Relaxed structures: Cd4S3Te

In Cd4S3Te, one S atom in 12 (site 2 of 3) was replaced by Cl, As or Sb. All runs used one cell of 32 atoms, in which the atoms and the lattice relaxed.

Cl substituting for S (site 2 of 3) in Cd4S3Te (P3m1), 1 in 12, relaxed in PBEsol (VASP):
{"group": "P3m1", "cell": {"a": 8.545, "c": 13.918}, "sites": [["Cd", "1a", 0, 0, 0.2524], ["Cd", "1b", "1/3", "2/3", 0.5117], ["Cd", "1b", "1/3", "2/3", 0.9761], ["Cd", "1c", "2/3", "1/3", 0.7452], ["Cd", "3d", 0.006, 0.503, 0.2705], ["Cd", "3d", 0.1666, 0.3333, 0.7447], ["Cd", "3d", 0.3336, 0.1668, 0.9791], ["Cd", "3d", 0.3574, 0.1787, 0.5101], ["Cl", "1a", 0, 0, 0.4488], ["S", "1b", "1/3", "2/3", 0.6926], ["S", "1c", "2/3", "1/3", 0.927], ["S", "3d", 0.0049, 0.5024, 0.4513], ["S", "3d", 0.1661, 0.3323, 0.9271], ["S", "3d", 0.3323, 0.1661, 0.6899], ["Te", "1b", "1/3", "2/3", 0.1797], ["Te", "3d", 0.3418, 0.1709, 0.1829]]}

As substituting for S (site 2 of 3) in Cd4S3Te (P3m1), 1 in 12, spin-polarized, relaxed in PBEsol (VASP):
{"group": "P3m1", "cell": {"a": 8.438, "c": 14.028}, "sites": [["As", "1a", 0, 0, 0.45], ["Cd", "1a", 0, 0, 0.2715], ["Cd", "1b", "1/3", "2/3", 0.5051], ["Cd", "1b", "1/3", "2/3", 0.9808], ["Cd", "1c", "2/3", "1/3", 0.7451], ["Cd", "3d", 0.1668, 0.3335, 0.7422], ["Cd", "3d", 0.3307, 0.1653, 0.5089], ["Cd", "3d", 0.3334, 0.1667, 0.9769], ["Cd", "3d", 0.5012, 0.0023, 0.2755], ["S", "1b", "1/3", "2/3", 0.6869], ["S", "1c", "2/3", "1/3", 0.9259], ["S", "3d", 0.1673, 0.3346, 0.9248], ["S", "3d", 0.3357, 0.1678, 0.6914], ["S", "3d", 0.5007, 0.0015, 0.4524], ["Te", "1b", "1/3", "2/3", 0.1834], ["Te", "3d", 0.3356, 0.1678, 0.1783]]}

Sb substituting for S (site 2 of 3) in Cd4S3Te (P3m1), 1 in 12, spin-polarized, relaxed in PBEsol (VASP):
{"group": "P3m1", "cell": {"a": 8.482, "c": 14.072}, "sites": [["Cd", "1a", 0, 0, 0.2538], ["Cd", "1b", "1/3", "2/3", 0.5061], ["Cd", "1b", "1/3", "2/3", 0.9827], ["Cd", "1c", "2/3", "1/3", 0.7473], ["Cd", "3d", 0.1673, 0.3347, 0.7436], ["Cd", "3d", 0.3338, 0.1669, 0.9761], ["Cd", "3d", 0.3427, 0.1713, 0.5132], ["Cd", "3d", 0.5008, 0.0016, 0.275], ["S", "1b", "1/3", "2/3", 0.6874], ["S", "1c", "2/3", "1/3", 0.9262], ["S", "3d", 0.1676, 0.3352, 0.9255], ["S", "3d", 0.3362, 0.1681, 0.6941], ["S", "3d", 0.5002, 0.0003, 0.4524], ["Sb", "1a", 0, 0, 0.443], ["Te", "1b", "1/3", "2/3", 0.185], ["Te", "3d", 0.3434, 0.1717, 0.1763]]}
